Relaxed structures: VMo4

Films of VMo4 with (001) faces were cut to different thicknesses. Each has the bulk's composition, and bare surfaces. Indices refer to the conventional cell of the ordered crystal (C2/m). On the cubic axes of the simpler crystal in which V and Mo aren't told apart, (001) is of the type {433}. The in-plane lattice was held at the bulk's, and all atoms relaxed.

The (001) surface of VMo4 (C2/m), 5.3 Å film, relaxed in r2SCAN:
10
Lattice="4.3998 0 0 -2.1999 6.4162 0 0 0 17.7917" pbc="T T F"
Mo 2.2 1.513 6.807
Mo 2.2 4.186 7.172
V 0 0.448 7.696
Mo 0 3.017 8.154
Mo 0 5.689 8.522
Mo 2.2 1.859 9.269
Mo 2.2 4.53 9.638
V 0 0.684 10.095
Mo 0 3.362 10.619
Mo 0 6.035 10.985

The (001) surface of VMo4 (C2/m), 5.3 Å film, relaxed in PBEsol:
10
Lattice="4.3712 0 0 -2.1856 6.3735 0 0 0 17.7917" pbc="T T F"
Mo 2.186 1.516 6.816
Mo 2.186 4.15 7.177
V 0 0.446 7.704
Mo 0 2.996 8.151
Mo 0 5.65 8.518
Mo 2.186 1.847 9.274
Mo 2.186 4.501 9.641
V 0 0.678 10.087
Mo 0 3.347 10.615
Mo 0 5.981 10.976

The (001) surface of VMo4 (C2/m), 5.3 Å film, relaxed in r2SCAN+SOC:
10
Lattice="4.4002 0 0 -2.2001 6.4162 0 0 0 17.7917" pbc="T T F"
Mo 2.2 1.514 6.806
Mo 2.2 4.185 7.171
V 0 0.447 7.697
Mo 0 3.017 8.153
Mo 0 5.689 8.523
Mo 2.2 1.859 9.269
Mo 2.2 4.531 9.639
V 0 0.684 10.095
Mo 0 3.363 10.62
Mo 0 6.034 10.986

The (001) surface of VMo4 (C2/m), 8.0 Å film, relaxed in r2SCAN:
15
Lattice="4.3998 0 0 -2.1999 6.4162 0 0 0 20.455" pbc="T T F"
Mo 2.2 1.46 6.776
Mo 2.2 4.165 7.149
V 0 0.417 7.687
Mo 0 3.005 8.072
Mo 0 5.675 8.529
Mo 2.2 1.871 9.171
Mo 2.2 4.524 9.648
V 0 0.754 10.228
Mo 0 3.401 10.807
Mo 0 6.054 11.284
Mo 2.2 2.25 11.926
Mo 2.2 4.92 12.383
V 0 1.092 12.768
Mo 0 3.76 13.306
Mo 2.2 0.049 13.679

The (001) surface of VMo4 (C2/m), 8.0 Å film, relaxed in PBEsol:
15
Lattice="4.3712 0 0 -2.1856 6.3735 0 0 0 20.455" pbc="T T F"
Mo 2.186 1.464 6.794
Mo 2.186 4.129 7.168
V 0 0.416 7.697
Mo 0 2.984 8.084
Mo 0 5.638 8.539
Mo 2.186 1.861 9.189
Mo 2.186 4.497 9.657
V 0 0.749 10.228
Mo 0 3.375 10.799
Mo 0 6.011 11.266
Mo 2.186 2.234 11.916
Mo 2.186 4.888 12.371
V 0 1.083 12.758
Mo 0 3.743 13.288
Mo 2.186 0.035 13.661

The (001) surface of VMo4 (C2/m), 8.0 Å film, relaxed in r2SCAN+SOC:
15
Lattice="4.4002 0 0 -2.2001 6.4162 0 0 0 20.455" pbc="T T F"
Mo 2.2 1.459 6.774
Mo 2.2 4.164 7.148
V 0 0.417 7.686
Mo 0 3.004 8.072
Mo 0 5.674 8.53
Mo 2.2 1.871 9.171
Mo 2.2 4.525 9.648
V 0 0.754 10.228
Mo 0 3.4 10.807
Mo 0 6.054 11.284
Mo 2.2 2.251 11.925
Mo 2.2 4.921 12.383
V 0 1.092 12.769
Mo 0 3.761 13.307
Mo 2.2 0.05 13.681

The (001) surface of VMo4 (C2/m), 10.7 Å film, relaxed in r2SCAN:
20
Lattice="4.3998 0 0 -2.1999 6.4162 0 0 0 23.1183" pbc="T T F"
Mo 2.2 1.461 6.751
Mo 2.2 4.136 7.137
V 0 0.416 7.69
Mo 0 3.018 8.073
Mo 0 5.682 8.555
Mo 2.2 1.855 9.155
Mo 2.2 4.53 9.633
V 0 0.744 10.207
Mo 0 3.371 10.753
Mo 0 6.036 11.275
Mo 2.2 2.266 11.844
Mo 2.2 4.932 12.365
V 0 1.142 12.911
Mo 0 3.772 13.486
Mo 2.2 0.031 13.963
Mo 2.2 2.62 14.563
Mo 2.2 5.284 15.046
V 0 1.469 15.429
Mo 0 4.166 15.982
Mo 2.2 0.425 16.367

The (001) surface of VMo4 (C2/m), 10.7 Å film, relaxed in PBEsol:
20
Lattice="4.3712 0 0 -2.1856 6.3735 0 0 0 23.1183" pbc="T T F"
Mo 2.186 1.463 6.78
Mo 2.186 4.106 7.165
V 0 0.416 7.71
Mo 0 2.998 8.093
Mo 0 5.646 8.571
Mo 2.186 1.847 9.179
Mo 2.186 4.502 9.65
V 0 0.739 10.216
Mo 0 3.349 10.759
Mo 0 5.997 11.273
Mo 2.186 2.25 11.845
Mo 2.186 4.898 12.36
V 0 1.134 12.902
Mo 0 3.745 13.468
Mo 2.186 0.027 13.94
Mo 2.186 2.601 14.548
Mo 2.186 5.248 15.026
V 0 1.458 15.409
Mo 0 4.141 15.954
Mo 2.186 0.41 16.339

The (001) surface of VMo4 (C2/m), 10.7 Å film, relaxed in r2SCAN+SOC:
20
Lattice="4.4002 0 0 -2.2001 6.4162 0 0 0 23.1183" pbc="T T F"
Mo 2.2 1.461 6.75
Mo 2.2 4.137 7.136
V 0 0.417 7.688
Mo 0 3.017 8.072
Mo 0 5.681 8.555
Mo 2.2 1.855 9.155
Mo 2.2 4.53 9.633
V 0 0.744 10.207
Mo 0 3.371 10.753
Mo 0 6.036 11.275
Mo 2.2 2.266 11.844
Mo 2.2 4.931 12.366
V 0 1.142 12.911
Mo 0 3.772 13.485
Mo 2.2 0.031 13.963
Mo 2.2 2.621 14.564
Mo 2.2 5.285 15.046
V 0 1.469 15.43
Mo 0 4.165 15.983
Mo 2.2 0.425 16.368
